Relaxed structures from a DFT study of Sn on As's site in InAs (F-43m)

They can include metastable forms and reference structures, such as a clean host or a free molecule. Learned potentials proposed many of the starting structures, and made any amorphous part.

A periodic cell (As26In27Sn, charge -1), relaxed in r2SCAN+rVV10:
54
Lattice="9.1235 0 -9.1235 0 9.1235 -9.1235 9.1235 9.1235 0" pbc="T T T"
In 15.214 15.217 -18.239
Sn 10.651 10.67 -16.727
As 13.703 13.702 -16.742
As 16.714 16.717 -16.731
In 9.122 6.098 -15.197
In 6.09 9.122 -15.197
In 15.19 12.168 -15.204
In 12.166 15.191 -15.209
As 10.649 7.594 -13.669
As 7.577 10.645 -13.658
As 13.692 10.627 -13.682
As 10.63 13.691 -13.685
As 16.728 13.674 -13.687
As 13.677 16.718 -13.689
In 12.159 6.092 -12.165
In 3.046 9.123 -12.153
In 9.123 9.124 -12.166
In 15.211 9.147 -12.164
In 12.167 12.168 -12.185
In 9.146 15.208 -12.168
In 15.205 15.201 -12.166
In 9.127 3.043 -12.146
As 10.654 4.58 -10.659
As 13.693 7.604 -10.651
As 4.584 10.649 -10.668
As 10.636 16.715 -10.657
As 7.602 7.597 -10.645
As 10.645 10.646 -10.648
As 16.722 10.631 -10.649
As 7.605 13.695 -10.649
As 13.682 13.675 -10.646
In 6.1 3.046 -9.124
In 3.05 6.1 -9.127
In 9.128 6.079 -9.124
In 6.08 9.126 -9.127
In 12.172 9.127 -9.127
In 9.124 12.175 -9.125
As 7.59 4.582 -7.598
As 4.58 7.592 -7.598
As 10.646 7.603 -7.603
As 7.601 10.646 -7.604
As 13.691 10.644 -7.602
As 10.644 13.694 -7.604
In 3.044 3.049 -6.081
In 9.077 3.06 -6.053
In 6.088 6.092 -6.091
In 3.059 9.098 -6.067
In 9.121 9.124 -6.077
As 4.563 4.572 -4.564
As 7.602 7.6 -4.554
As 10.646 10.643 -4.559
In 6.082 3.051 -3.04
In 3.078 3.073 -0.037
In 9.112 9.105 -0.011

A periodic cell (As26In27Sn, charge +1), relaxed in r2SCAN+rVV10:
54
Lattice="9.1235 0 -9.1235 0 9.1235 -9.1235 9.1235 9.1235 0" pbc="T T T"
Sn 10.652 10.652 -16.731
As 13.725 13.712 -16.694
As 16.724 16.696 -16.734
As 10.642 7.563 -13.684
As 7.635 10.644 -13.732
As 13.706 10.605 -13.674
As 16.72 13.668 -13.695
As 13.706 16.754 -13.677
As 10.685 13.717 -13.65
In 9.142 9.131 -12.186
In 12.184 12.139 -12.172
In 15.206 15.199 -12.176
In 9.109 15.201 -12.15
As 10.598 4.609 -10.707
As 7.573 7.636 -10.678
As 13.704 7.575 -10.655
As 10.658 10.622 -10.653
As 16.722 10.613 -10.662
As 13.687 13.671 -10.659
As 10.641 16.688 -10.665
As 4.524 10.645 -10.621
As 7.606 13.638 -10.646
In 12.196 3.252 -9.183
In 9.1 6.138 -9.155
In 15.205 12.143 -9.152
In 6.07 9.137 -9.111
In 12.177 9.104 -9.137
In 9.141 12.142 -9.124
In 6.111 15.208 -9.134
In 12.167 15.196 -9.135
As 7.556 4.6 -7.658
As 4.564 7.574 -7.613
As 10.645 7.591 -7.614
As 7.61 10.626 -7.604
As 13.682 10.63 -7.624
As 10.646 13.669 -7.616
In 9.083 3.245 -6.052
In 6.055 6.091 -6.078
In 12.186 6.125 -6.071
In 9.119 9.104 -6.084
In 15.216 9.132 -6.112
In 6.084 12.135 -6.076
In 12.151 12.143 -6.102
In 9.125 15.189 -6.091
In 3.069 9.094 -6.046
As 4.554 4.519 -4.58
As 7.6 7.568 -4.567
As 10.632 10.624 -4.574
In 6.082 3.042 -3.053
In 3.068 6.096 -3.07
In 9.109 12.143 -3.055
In 6.099 9.121 -3.046
In 12.146 9.127 -3.04
In 9.107 9.091 -0.036

A periodic cell (As26In27Sn, charge +1, atomic moments summing to 1.2 μB), relaxed in r2SCAN+rVV10:
54
Lattice="9.1235 0 -9.1235 0 9.1235 -9.1235 9.1235 9.1235 0" pbc="T T T"
Sn 10.642 10.63 -16.73
As 13.716 13.703 -16.702
As 16.717 16.722 -16.731
As 10.642 7.595 -13.677
As 7.576 10.608 -13.659
As 10.67 13.703 -13.658
As 16.733 13.701 -13.689
As 13.688 16.723 -13.684
As 13.743 10.667 -13.628
In 6.082 6.083 -12.166
In 9.133 9.118 -12.142
In 12.172 12.165 -12.139
As 10.626 4.564 -10.668
As 4.588 10.609 -10.674
As 16.677 10.658 -10.696
As 10.638 16.719 -10.657
As 7.603 7.589 -10.644
As 13.68 7.588 -10.64
As 10.646 10.641 -10.639
As 7.608 13.679 -10.641
As 13.681 13.701 -10.638
In 3.029 6.091 -9.12
In 9.131 6.092 -9.121
In 6.104 9.12 -9.116
In 12.164 9.122 -9.125
In 9.128 12.163 -9.12
In 15.183 12.159 -9.135
As 7.585 4.563 -7.628
As 4.568 7.597 -7.607
As 10.644 7.602 -7.605
As 7.609 10.641 -7.604
As 13.677 10.64 -7.609
As 10.642 13.684 -7.607
In 0.005 6.091 -6.095
In 6.078 6.085 -6.075
In 12.166 6.101 -6.083
In 9.123 9.123 -6.086
In 15.19 9.12 -6.098
In 6.109 12.165 -6.076
In 12.156 12.16 -6.093
In 9.026 3.151 -5.957
In 3.159 9.109 -5.957
As 4.553 4.552 -4.575
As 7.609 7.587 -4.572
As 10.64 10.639 -4.572
In 12.151 9.119 -3.058
In 9.117 12.16 -3.065
In 6.083 3.075 -3.043
In 3.055 6.086 -3.048
In 9.119 6.088 -3.033
In 6.088 9.089 -3.04
In 3.166 3.152 -0.1
In 9.026 9.11 -0.104
In 6.097 6.091 -0.008

A periodic cell (As26In27Sn, atomic moments summing to 0.6 μB), relaxed in r2SCAN+rVV10:
54
Lattice="9.1235 0 -9.1235 0 9.1235 -9.1235 9.1235 9.1235 0" pbc="T T T"
Sn 10.634 10.632 -16.742
As 13.712 13.709 -16.72
As 16.704 16.696 -16.733
In 9.119 6.085 -15.202
As 10.644 7.574 -13.667
As 7.6 10.632 -13.689
As 13.696 10.625 -13.68
As 10.656 13.706 -13.663
As 16.722 13.676 -13.689
As 13.688 16.728 -13.684
In 9.133 9.123 -12.165
In 15.204 9.138 -12.174
In 12.174 12.154 -12.174
In 18.239 12.159 -12.164
In 15.205 15.2 -12.168
As 10.63 4.598 -10.686
As 7.592 7.61 -10.654
As 13.694 7.6 -10.65
As 16.708 10.627 -10.67
As 13.685 13.675 -10.652
As 10.643 16.693 -10.67
As 4.558 10.638 -10.647
As 10.646 10.643 -10.645
As 7.606 13.673 -10.647
In 12.205 3.167 -9.18
In 3.05 6.084 -9.13
In 9.12 6.101 -9.135
In 6.081 9.126 -9.114
In 12.171 9.123 -9.13
In 9.132 12.168 -9.117
In 15.211 12.155 -9.139
As 7.572 4.59 -7.625
As 4.58 7.578 -7.603
As 10.644 7.603 -7.608
As 7.605 10.642 -7.603
As 13.687 10.642 -7.609
As 10.647 13.69 -7.602
In 6.081 6.094 -6.079
In 12.168 6.094 -6.083
In 9.124 9.123 -6.081
In 15.204 9.117 -6.097
In 6.076 12.156 -6.078
In 12.164 12.165 -6.088
In 9.069 3.16 -6.036
In 3.074 9.077 -6.043
As 4.564 4.553 -4.568
As 7.602 7.598 -4.562
As 10.644 10.644 -4.564
In 3.057 6.096 -3.051
In 6.083 3.054 -3.043
In 9.12 6.086 -3.043
In 12.155 9.12 -3.043
In 9.071 9.064 -0.061
In 6.088 6.086 -0.011

A periodic cell (As63In64Sn, atomic moments summing to 0.6 μB), relaxed in r2SCAN+rVV10:
128
Lattice="-12.1647 0 12.1647 0 12.1647 12.1647 -12.1647 12.1647 0" pbc="T T T"
In -9.125 6.086 3.04
In -12.166 9.13 3.041
In -6.068 9.104 3.045
In -9.082 12.115 3.091
As -4.559 4.556 4.557
As -7.598 7.595 4.566
As -10.632 10.605 4.592
As -13.683 13.687 4.556
In -3.045 3.041 6.084
In -6.079 6.077 6.081
In -0.004 6.106 6.104
In -9.118 9.103 6.097
In -3.042 9.124 6.08
In -12.152 12.161 6.073
In -6.064 12.163 6.099
As -7.604 4.558 7.603
As -10.657 7.605 7.598
As -4.562 7.599 7.601
As -13.686 10.648 7.597
As -7.599 10.638 7.599
As -16.728 13.671 7.602
As -10.643 13.684 7.6
As -13.684 16.72 7.6
In -6.081 3.042 9.12
In -9.121 6.11 9.096
In -3.044 6.077 9.119
In -18.25 9.122 9.126
In -12.166 9.129 9.12
In -6.081 9.125 9.121
In -0.006 9.098 9.102
In -15.202 12.161 9.128
In -9.12 12.163 9.118
In -3.064 12.164 9.098
In -12.159 15.206 9.124
As -10.655 4.605 10.598
As -13.694 7.614 10.636
As -7.602 7.601 10.64
As -10.642 10.645 10.642
As -4.559 10.638 10.638
As -16.735 10.65 10.645
As -19.774 13.69 10.648
As -13.683 13.687 10.646
As -7.601 13.683 10.641
As -16.729 16.721 10.644
As -10.643 16.729 10.646
As -13.691 19.757 10.637
In -9.09 3.166 12.12
In -0.053 12.106 12.105
In -12.173 6.098 12.155
In -6.061 6.107 12.159
In -21.287 9.13 12.164
In -15.211 9.13 12.162
In -9.122 9.124 12.163
In -3.06 9.1 12.156
In -18.259 12.163 12.18
In -12.163 12.164 12.165
In -6.078 12.163 12.159
In -15.205 15.206 12.169
In -9.122 15.205 12.162
In -12.163 18.252 12.166
As -13.725 4.599 13.672
As -16.73 7.604 13.671
As -10.645 7.602 13.684
As -19.742 10.608 13.7
As -13.687 10.645 13.687
As -7.601 10.645 13.683
Sn -22.816 13.666 13.675
As -16.729 13.685 13.686
As -10.644 13.686 13.685
As -4.56 13.684 13.683
As -13.683 16.729 13.686
As -7.605 16.729 13.683
As -19.728 16.765 13.691
As -16.727 19.766 13.697
As -10.644 19.771 13.685
As -13.717 22.767 13.668
In -12.206 3.162 15.247
In -15.229 6.107 15.204
In -9.119 6.094 15.209
In -12.166 9.124 15.206
In -6.081 9.127 15.207
In -15.21 12.163 15.209
In -9.125 12.163 15.204
In -3.033 12.159 15.189
In -18.255 15.194 15.215
In -12.167 15.205 15.207
In -6.084 15.205 15.199
In -15.208 18.244 15.21
As -13.687 7.599 16.726
As -16.728 10.637 16.729
As -10.646 10.645 16.728
As -13.688 13.684 16.728
As -7.605 13.686 16.724
As -16.729 16.723 16.726
As -10.646 16.729 16.725
As -19.763 19.774 16.731
As -13.684 19.764 16.723
As -16.721 22.812 16.724
As -19.738 13.662 16.756
As -22.801 16.765 16.767
In -9.122 9.127 18.249
In -6.088 12.16 18.242
In -21.278 15.193 18.24
In -15.21 15.206 18.249
In -9.129 15.206 18.245
In -18.247 18.245 18.247
In -12.169 18.245 18.247
In -15.204 21.286 18.244
In -12.169 12.163 18.252
As -13.69 10.636 19.768
As -16.729 13.691 19.764
As -10.645 13.684 19.768
As -19.768 16.722 19.765
As -13.686 16.723 19.767
As -22.795 19.765 19.766
As -16.727 19.769 19.767
As -19.769 22.812 19.773
In -9.138 12.161 21.297
In -18.245 15.206 21.284
In -12.175 15.195 21.291
In -21.284 18.244 21.286
In -15.208 18.245 21.285
As -13.718 13.662 22.772
As -16.725 16.722 22.807
As -19.77 19.764 22.81
As -22.823 22.764 22.773
In -15.2 15.192 24.315
In -18.246 18.244 24.324

A periodic cell (As63In64Sn, charge -1), relaxed in r2SCAN+rVV10:
128
Lattice="-12.1647 0 12.1647 0 12.1647 12.1647 -12.1647 12.1647 0" pbc="T T T"
In -6.078 3.041 3.042
In -9.125 6.089 3.041
In -12.165 9.138 3.044
In -15.194 12.164 3.043
In -0.043 3.074 3.079
In -9.093 12.13 3.075
As -4.561 4.565 4.564
As -7.601 7.607 4.564
As -10.635 10.621 4.588
As -13.713 13.693 4.59
In -9.124 3.041 6.088
In -6.085 6.083 6.08
In -15.207 9.123 6.083
In -9.131 9.114 6.096
In -12.165 12.166 6.072
In -15.22 15.202 6.097
As -7.601 4.565 7.604
As -10.652 7.604 7.603
As -4.561 7.604 7.603
As -13.685 10.645 7.602
As -7.601 10.645 7.602
As -16.727 13.679 7.604
As -10.644 13.686 7.599
As -13.687 16.73 7.603
In -12.162 3.039 9.143
In -15.205 6.081 9.125
In -9.129 6.098 9.111
In -18.247 9.123 9.123
In -12.171 9.123 9.125
In -6.083 9.13 9.126
In -21.289 12.166 9.139
In -15.206 12.161 9.124
In -9.125 12.166 9.12
In -18.235 15.201 9.112
In -12.164 15.206 9.12
In -15.202 18.248 9.127
As -10.632 4.589 10.619
As -13.683 7.598 10.648
As -7.599 7.605 10.642
As -16.729 10.645 10.646
As -10.644 10.643 10.644
As -4.56 10.644 10.644
As -19.743 13.695 10.62
As -13.685 13.686 10.644
As -7.602 13.684 10.645
As -16.727 16.73 10.642
As -10.645 16.728 10.645
As -13.686 19.771 10.644
In -9.085 3.08 12.127
In -0.032 12.129 12.135
In -15.19 3.04 12.167
In -12.162 6.067 12.168
In -21.287 9.138 12.166
In -15.205 9.123 12.16
In -9.124 9.12 12.166
In -18.259 12.167 12.166
In -12.165 12.165 12.165
In -6.077 12.167 12.168
In -15.21 15.206 12.165
In -9.122 15.208 12.164
In -18.233 18.263 12.171
In -12.163 18.254 12.168
In -15.218 21.278 12.173
As -13.711 4.588 13.697
As -16.728 7.604 13.678
As -10.644 7.599 13.686
As -19.743 10.622 13.695
As -13.685 10.644 13.686
As -7.602 10.643 13.686
Sn -22.807 13.69 13.684
As -16.73 13.686 13.686
As -10.643 13.687 13.686
As -4.556 13.686 13.687
As -13.685 16.727 13.685
As -7.603 16.727 13.688
As -19.741 16.752 13.673
As -16.725 19.768 13.695
As -10.644 19.775 13.687
As -13.709 22.785 13.678
In -15.219 6.097 15.2
In -18.236 9.114 15.199
In -12.164 9.12 15.206
In -15.21 12.166 15.205
In -9.123 12.164 15.207
In -18.264 15.204 15.205
In -12.166 15.208 15.208
In -21.292 18.229 15.203
In -15.206 18.246 15.213
In -18.249 21.286 15.213
As -13.688 7.604 16.729
As -16.728 10.644 16.727
As -10.644 10.643 16.727
As -13.685 13.685 16.728
As -7.603 13.686 16.728
As -22.823 16.749 16.749
As -16.73 16.722 16.725
As -10.643 16.727 16.728
As -19.772 19.762 16.723
As -13.683 19.769 16.727
As -16.726 22.809 16.726
As -19.744 13.672 16.75
In -15.204 9.129 18.246
In -21.291 15.204 18.229
In -15.205 15.212 18.248
In -18.249 18.245 18.247
In -12.17 18.245 18.249
In -21.283 21.287 18.247
In -18.248 24.325 18.248
In -18.234 12.173 18.26
In -12.163 12.166 18.253
In -24.323 18.26 18.258
As -13.686 10.644 19.77
As -16.726 13.694 19.768
As -10.643 13.686 19.774
As -19.771 16.722 19.764
As -13.681 16.722 19.773
As -22.801 19.767 19.768
As -16.727 19.765 19.768
As -19.77 22.81 19.77
In -15.218 12.173 21.276
In -18.248 15.211 21.289
In -21.283 18.246 21.288
In -24.321 21.277 21.277
As -13.709 13.672 22.786
As -16.723 16.723 22.812
As -19.769 19.769 22.811
As -22.818 22.785 22.787
In -18.247 18.246 24.325

A periodic cell (As63In64Sn, charge +1, atomic moments summing to 1.2 μB), relaxed in r2SCAN+rVV10:
128
Lattice="-12.1647 0 12.1647 0 12.1647 12.1647 -12.1647 12.1647 0" pbc="T T T"
In -9.134 9.139 0.01
In -9.125 6.082 3.04
In -3.06 6.093 3.045
In -12.154 9.138 3.03
In -6.069 9.109 3.048
In -0.083 3.131 3.131
In -9.036 12.125 3.136
As -4.562 4.558 4.562
As -7.601 7.599 4.563
As -10.639 10.629 4.589
As -13.707 13.674 4.585
In -3.056 3.047 6.099
In -6.082 6.078 6.082
In -15.205 9.128 6.081
In -9.114 9.108 6.098
In -3.038 9.11 6.077
In -6.058 12.148 6.107
In -12.159 12.164 6.095
In -9.119 15.211 6.106
In -12.169 18.261 6.104
As -7.602 4.558 7.602
As -10.653 7.604 7.602
As -4.561 7.597 7.603
As -13.686 10.642 7.608
As -7.601 10.639 7.611
As -16.725 13.674 7.603
As -10.643 13.686 7.611
As -13.685 16.724 7.604
In -6.065 3.046 9.107
In -15.205 6.088 9.124
In -9.117 6.095 9.104
In -18.248 9.128 9.124
In -12.166 9.124 9.128
In -6.086 9.111 9.128
In -0.009 9.11 9.11
In -3.063 12.148 9.101
In -15.202 12.163 9.128
In -9.123 12.163 9.13
In -12.165 15.207 9.13
In -6.087 15.212 9.132
In -15.205 18.243 9.124
In -9.122 18.256 9.138
As -10.651 4.583 10.617
As -13.682 7.601 10.648
As -7.606 7.594 10.649
As -16.723 10.643 10.645
As -10.644 10.64 10.647
As -4.568 10.639 10.643
As -19.745 13.679 10.623
As -13.684 13.685 10.645
As -7.604 13.685 10.646
As -16.726 16.724 10.644
As -10.644 16.729 10.645
As -13.687 19.766 10.643
In -9.038 3.13 12.085
In -0.086 12.126 12.078
In -12.157 6.086 12.169
In -15.202 9.124 12.163
In -9.122 9.124 12.166
In -3.054 9.111 12.156
In -18.237 12.165 12.171
In -12.163 12.165 12.166
In -6.087 12.162 12.165
In -15.2 15.207 12.165
In -9.125 15.208 12.166
In -3.06 15.208 12.164
In -12.164 18.248 12.165
In -18.223 18.263 12.161
In -6.094 18.255 12.164
As -13.709 4.581 13.674
As -16.727 7.604 13.677
As -10.642 7.605 13.687
As -19.745 10.634 13.692
As -13.683 10.641 13.685
As -7.604 10.641 13.687
Sn -22.805 13.697 13.684
As -16.719 13.686 13.686
As -10.644 13.685 13.685
As -4.569 13.685 13.685
As -13.684 16.729 13.685
As -7.603 16.728 13.686
As -19.736 16.752 13.697
As -16.722 19.771 13.696
As -10.644 19.77 13.684
As -13.708 22.797 13.68
In -9.123 6.091 15.203
In -12.164 9.124 15.206
In -6.084 9.126 15.208
In -15.199 12.163 15.206
In -9.124 12.165 15.205
In -3.05 12.165 15.2
In -18.224 15.212 15.209
In -12.163 15.208 15.204
In -6.088 15.206 15.206
In -15.192 18.256 15.208
As -13.68 7.593 16.722
As -16.72 10.64 16.727
As -10.642 10.641 16.725
As -13.683 13.685 16.725
As -7.603 13.684 16.726
As -16.715 16.741 16.73
As -10.643 16.728 16.726
As -19.767 19.769 16.726
As -13.677 19.787 16.72
As -16.729 22.809 16.727
As -19.723 13.704 16.771
As -22.794 16.751 16.756
In -9.12 9.126 18.245
In -12.164 12.162 18.241
In -6.085 12.164 18.244
In -15.198 15.212 18.242
In -9.123 15.206 18.241
In -18.244 18.254 18.249
In -12.165 18.255 18.235
As -13.687 10.639 19.76
As -16.724 13.7 19.768
As -10.643 13.684 19.761
As -19.763 16.742 19.779
As -13.685 16.741 19.76
As -22.799 19.771 19.77
As -16.725 19.774 19.769
As -19.767 22.81 19.765
In -9.128 12.166 21.279
In -12.164 15.209 21.268
As -13.725 13.702 22.767
As -16.733 16.74 22.809
As -19.773 19.787 22.817
As -22.815 22.798 22.785

A periodic cell (As63In64Sn, atomic moments summing to 0.6 μB), relaxed in r2SCAN+rVV10:
128
Lattice="-12.1647 0 12.1647 0 12.1647 12.1647 -12.1647 12.1647 0" pbc="T T T"
In -6.08 3.041 3.04
In -3.064 6.103 3.04
In -12.164 9.124 3.038
In -6.065 9.1 3.042
In -15.191 12.175 3.041
In -0.043 3.106 3.081
In -9.052 12.102 3.08
As -4.563 4.562 4.562
As -7.601 7.596 4.564
As -10.641 10.623 4.58
As -13.712 13.705 4.586
In -3.057 3.036 6.095
In -6.081 6.073 6.082
In -0.003 6.101 6.101
In -15.206 9.125 6.08
In -9.118 9.107 6.092
In -3.041 9.121 6.079
In -12.168 12.177 6.066
In -6.067 12.158 6.096
As -7.606 4.56 7.605
As -10.659 7.605 7.601
As -4.563 7.599 7.602
As -7.603 10.64 7.603
As -13.686 10.653 7.594
As -16.728 13.678 7.602
As -10.645 13.684 7.599
As -13.689 16.725 7.602
In -9.126 0.001 9.128
In -6.067 3.036 9.105
In -9.122 6.096 9.106
In -18.249 9.123 9.123
In -12.172 9.134 9.12
In -6.082 9.12 9.122
In -0.004 9.098 9.103
In -15.207 12.165 9.122
In -9.123 12.165 9.12
In -3.059 12.158 9.104
In -12.165 15.205 9.12
In -6.085 15.209 9.124
In -15.209 18.236 9.12
In -9.12 18.243 9.123
As -10.653 4.59 10.623
As -13.691 7.612 10.638
As -7.605 7.602 10.643
As -10.643 10.646 10.642
As -4.564 10.641 10.642
As -16.733 10.651 10.641
As -19.742 13.689 10.615
As -13.685 13.686 10.643
As -7.602 13.684 10.643
As -16.731 16.723 10.645
As -10.644 16.724 10.643
As -13.69 19.759 10.64
In -9.06 3.098 12.096
In -0.042 12.1 12.087
In -15.199 3.044 12.17
In -12.179 6.089 12.167
In -6.069 6.094 12.16
In -15.212 9.133 12.158
In -9.126 9.124 12.165
In -3.053 9.105 12.157
In -18.256 12.167 12.166
In -12.165 12.164 12.164
In -6.08 12.165 12.164
In -15.207 15.204 12.165
In -9.123 15.204 12.163
In -12.166 18.244 12.163
In -6.084 18.243 12.159
In -9.125 21.285 12.164
As -13.722 4.601 13.694
As -16.729 7.606 13.671
As -10.646 7.603 13.685
As -19.736 10.605 13.686
As -13.687 10.645 13.685
As -7.602 10.645 13.683
Sn -22.82 13.691 13.692
As -16.73 13.684 13.685
As -10.645 13.685 13.685
As -4.559 13.685 13.684
As -13.686 16.724 13.685
As -7.603 16.725 13.684
As -19.751 16.752 13.69
As -16.727 19.768 13.696
As -10.646 19.763 13.685
As -13.705 22.787 13.678
In -9.129 6.087 15.216
In -12.166 9.123 15.206
In -6.081 9.132 15.21
In -15.208 12.164 15.207
In -9.124 12.164 15.205
In -18.251 15.201 15.206
In -12.166 15.204 15.206
In -15.205 18.242 15.208
In -9.123 18.244 15.205
As -13.689 7.604 16.727
As -16.728 10.64 16.727
As -10.645 10.645 16.727
As -13.686 13.684 16.727
As -7.604 13.686 16.725
As -16.729 16.726 16.726
As -10.645 16.725 16.726
As -19.764 19.775 16.729
As -13.686 19.767 16.724
As -16.72 22.816 16.724
As -19.745 13.681 16.752
As -22.82 16.764 16.76
In -9.12 9.13 18.249
In -12.167 12.163 18.248
In -6.082 12.164 18.245
In -21.296 15.208 18.238
In -15.206 15.208 18.244
In -9.125 15.204 18.247
In -18.247 18.248 18.247
In -12.17 18.243 18.243
As -13.688 10.64 19.766
As -16.728 13.694 19.765
As -10.646 13.684 19.768
As -19.768 16.724 19.764
As -13.687 16.726 19.766
As -22.798 19.768 19.767
As -16.726 19.77 19.766
As -19.766 22.814 19.769
In -12.168 15.201 21.288
In -15.207 18.247 21.286
As -13.715 13.681 22.782
As -16.725 16.724 22.807
As -19.768 19.764 22.807
As -22.811 22.769 22.773

A periodic cell (As26In27Sn, charge +1), relaxed in HSE06:
54
Lattice="9.1235 0 -9.1235 0 9.1235 -9.1235 9.1235 9.1235 0" pbc="T T T"
Sn 10.637 10.607 -16.735
As 13.715 13.703 -16.696
As 16.719 16.724 -16.732
As 10.64 7.597 -13.68
As 7.58 10.6 -13.663
As 10.676 13.703 -13.656
As 16.736 13.704 -13.691
As 13.689 16.723 -13.684
As 13.745 10.674 -13.627
In 15.206 15.205 -12.166
In 9.138 9.117 -12.138
In 12.172 12.163 -12.133
As 10.62 4.565 -10.666
As 4.584 10.599 -10.67
As 16.676 10.663 -10.698
As 10.639 16.721 -10.657
As 7.603 7.591 -10.645
As 13.68 7.589 -10.64
As 10.646 10.642 -10.635
As 7.608 13.68 -10.642
As 13.68 13.704 -10.636
In 9.132 6.096 -9.119
In 6.109 9.118 -9.11
In 12.165 9.121 -9.124
In 9.129 12.165 -9.119
In 15.18 12.157 -9.135
In 12.148 15.213 -9.12
As 7.585 4.562 -7.631
As 4.565 7.601 -7.61
As 10.645 7.604 -7.605
As 7.614 10.643 -7.602
As 13.675 10.642 -7.608
As 10.642 13.685 -7.606
In 0.007 6.09 -6.098
In 6.076 6.087 -6.075
In 12.163 6.103 -6.084
In 9.125 9.121 -6.085
In 15.185 9.116 -6.103
In 6.115 12.164 -6.076
In 12.155 12.162 -6.093
In 9.015 3.167 -5.943
In 3.172 9.101 -5.945
As 4.554 4.553 -4.573
As 7.609 7.588 -4.571
As 10.641 10.641 -4.575
In 12.145 9.115 -3.065
In 9.116 12.158 -3.069
In 6.083 3.07 -3.042
In 3.052 6.086 -3.049
In 9.12 6.088 -3.033
In 6.087 9.089 -3.04
In 3.18 3.169 -0.115
In 9.015 9.101 -0.118
In 6.095 6.09 -0.007

A periodic cell (As26In27Sn, charge -1), relaxed in HSE06:
54
Lattice="9.1235 0 -9.1235 0 9.1235 -9.1235 9.1235 9.1235 0" pbc="T T T"
In 15.214 15.217 -18.239
Sn 10.648 10.672 -16.724
As 13.708 13.708 -16.74
As 16.71 16.713 -16.728
In 9.119 6.094 -15.197
In 6.087 9.12 -15.199
In 15.192 12.166 -15.207
In 12.163 15.192 -15.211
As 10.648 7.589 -13.667
As 7.575 10.646 -13.659
As 13.698 10.632 -13.676
As 10.632 13.701 -13.673
As 16.726 13.675 -13.686
As 13.679 16.716 -13.689
In 12.161 6.092 -12.167
In 3.046 9.122 -12.158
In 9.122 9.124 -12.169
In 15.21 9.146 -12.164
In 12.165 12.165 -12.183
In 9.14 15.212 -12.164
In 15.206 15.201 -12.165
In 9.125 3.044 -12.148
As 10.656 4.585 -10.665
As 13.694 7.604 -10.65
As 4.588 10.649 -10.672
As 16.718 10.634 -10.654
As 10.642 16.712 -10.662
As 7.606 7.597 -10.642
As 10.643 10.645 -10.646
As 7.604 13.695 -10.648
As 13.683 13.675 -10.648
In 6.098 3.045 -9.126
In 3.05 6.094 -9.13
In 9.128 6.073 -9.122
In 6.079 9.125 -9.127
In 12.173 9.126 -9.128
In 9.124 12.175 -9.124
As 7.582 4.585 -7.595
As 4.583 7.587 -7.601
As 10.645 7.605 -7.605
As 7.603 10.645 -7.605
As 13.69 10.646 -7.601
As 10.646 13.695 -7.602
In 3.044 3.049 -6.08
In 6.084 6.092 -6.088
In 3.071 9.088 -6.055
In 9.122 9.124 -6.077
In 9.071 3.075 -6.04
As 4.564 4.571 -4.562
As 7.601 7.603 -4.555
As 10.647 10.646 -4.559
In 6.083 3.051 -3.04
In 3.09 3.083 -0.047
In 9.099 9.091 -0.024

A periodic cell (As26In27Sn, net moment 1 μB), relaxed in HSE06:
54
Lattice="9.1235 0 -9.1235 0 9.1235 -9.1235 9.1235 9.1235 0" pbc="T T T"
Sn 10.642 10.63 -16.733
As 13.71 13.713 -16.7
As 16.714 16.7 -16.734
In 9.124 6.084 -15.201
As 10.651 7.578 -13.668
As 7.624 10.649 -13.706
As 13.696 10.62 -13.675
As 10.675 13.713 -13.659
As 16.725 13.677 -13.684
As 13.699 16.751 -13.675
In 6.085 6.081 -12.163
In 9.138 9.127 -12.174
In 15.207 9.13 -12.167
In 12.18 12.148 -12.167
In 6.084 12.158 -12.164
In 9.127 15.203 -12.158
As 10.617 4.594 -10.674
As 7.591 7.631 -10.653
As 13.694 7.585 -10.651
As 16.717 10.619 -10.659
As 10.641 16.698 -10.66
As 10.647 10.639 -10.644
As 4.541 10.652 -10.624
As 7.6 13.671 -10.649
As 13.69 13.677 -10.644
In 12.194 3.191 -9.157
In 3.049 6.085 -9.123
In 9.113 6.114 -9.136
In 6.069 9.129 -9.108
In 12.175 9.116 -9.131
In 15.216 12.145 -9.135
In 9.129 12.164 -9.12
In 6.091 15.203 -9.121
As 7.581 4.589 -7.632
As 4.575 7.582 -7.593
As 10.646 7.605 -7.604
As 7.604 10.64 -7.601
As 13.688 10.638 -7.606
As 10.647 13.685 -7.602
In 6.098 0.002 -6.097
In 6.078 6.082 -6.084
In 12.179 6.113 -6.071
In 9.119 9.117 -6.076
In 6.078 12.148 -6.07
In 12.165 12.16 -6.084
In 9.095 3.189 -6.046
In 3.071 9.083 -6.043
As 4.569 4.547 -4.56
As 7.599 7.585 -4.557
As 10.644 10.637 -4.561
In 3.031 0.001 -3.029
In 3.046 6.081 -3.05
In 9.115 12.147 -3.036
In 9.089 9.072 -0.043
